Relaxed structures: Fe4Pt5Ni

In Fe4Pt5Ni at 1.5 GPa, every Fe atom was replaced by Mn or Co. Each began in the structure of Fe4Pt5Ni, and the atoms and the lattice relaxed at 1.5 GPa within its symmetry.

Fe4Pt5Ni (P4/mmm), at 1.5 GPa, spin-polarized, relaxed in BEEF-vdW (VASP):
{"group": "P4/mmm", "cell": {"a": 2.736, "c": 18.693}, "sites": [["Fe", "2g", 0, 0, 0.198], ["Fe", "2g", 0, 0, 0.3993], ["Ni", "1a", 0, 0, 0], ["Pt", "1d", 0.5, 0.5, 0.5], ["Pt", "2h", 0.5, 0.5, 0.0988], ["Pt", "2h", 0.5, 0.5, 0.2987]]}

Mn4Pt5Ni (P4/mmm), at 1.5 GPa, spin-polarized, relaxed in r2SCAN (VASP):
{"group": "P4/mmm", "cell": {"a": 2.891, "c": 17.389}, "sites": [["Mn", "2g", 0, 0, 0.1955], ["Mn", "2g", 0, 0, 0.3988], ["Ni", "1a", 0, 0, 0], ["Pt", "1d", 0.5, 0.5, 0.5], ["Pt", "2h", 0.5, 0.5, 0.0934], ["Pt", "2h", 0.5, 0.5, 0.2977]]}

Mn4Pt5Ni (P4/mmm), at 1.5 GPa, spin-polarized, relaxed in PBEsol (VASP) (doubtful):
{"group": "P4/mmm", "cell": {"a": 2.823, "c": 17.409}, "sites": [["Mn", "2g", 0, 0, 0.1943], ["Mn", "2g", 0, 0, 0.3985], ["Ni", "1a", 0, 0, 0], ["Pt", "1d", 0.5, 0.5, 0.5], ["Pt", "2h", 0.5, 0.5, 0.0948], ["Pt", "2h", 0.5, 0.5, 0.2968]]}

Co4Pt5Ni (P4/mmm), at 1.5 GPa, spin-polarized, relaxed in r2SCAN (VASP):
{"group": "P4/mmm", "cell": {"a": 2.68, "c": 18.412}, "sites": [["Co", "2g", 0, 0, 0.198], ["Co", "2g", 0, 0, 0.3993], ["Ni", "1a", 0, 0, 0], ["Pt", "1d", 0.5, 0.5, 0.5], ["Pt", "2h", 0.5, 0.5, 0.0994], ["Pt", "2h", 0.5, 0.5, 0.2989]]}

Co4Pt5Ni (P4/mmm), at 1.5 GPa, spin-polarized, relaxed in PBEsol (VASP):
{"group": "P4/mmm", "cell": {"a": 2.658, "c": 18.169}, "sites": [["Co", "2g", 0, 0, 0.1987], ["Co", "2g", 0, 0, 0.3997], ["Ni", "1a", 0, 0, 0], ["Pt", "1d", 0.5, 0.5, 0.5], ["Pt", "2h", 0.5, 0.5, 0.1004], ["Pt", "2h", 0.5, 0.5, 0.2997]]}

Co4Pt5Ni (P4/mmm), at 1.5 GPa, spin-polarized, relaxed in BEEF-vdW (VASP):
{"group": "P4/mmm", "cell": {"a": 2.708, "c": 18.533}, "sites": [["Co", "2g", 0, 0, 0.1986], ["Co", "2g", 0, 0, 0.3996], ["Ni", "1a", 0, 0, 0], ["Pt", "1d", 0.5, 0.5, 0.5], ["Pt", "2h", 0.5, 0.5, 0.1005], ["Pt", "2h", 0.5, 0.5, 0.2996]]}
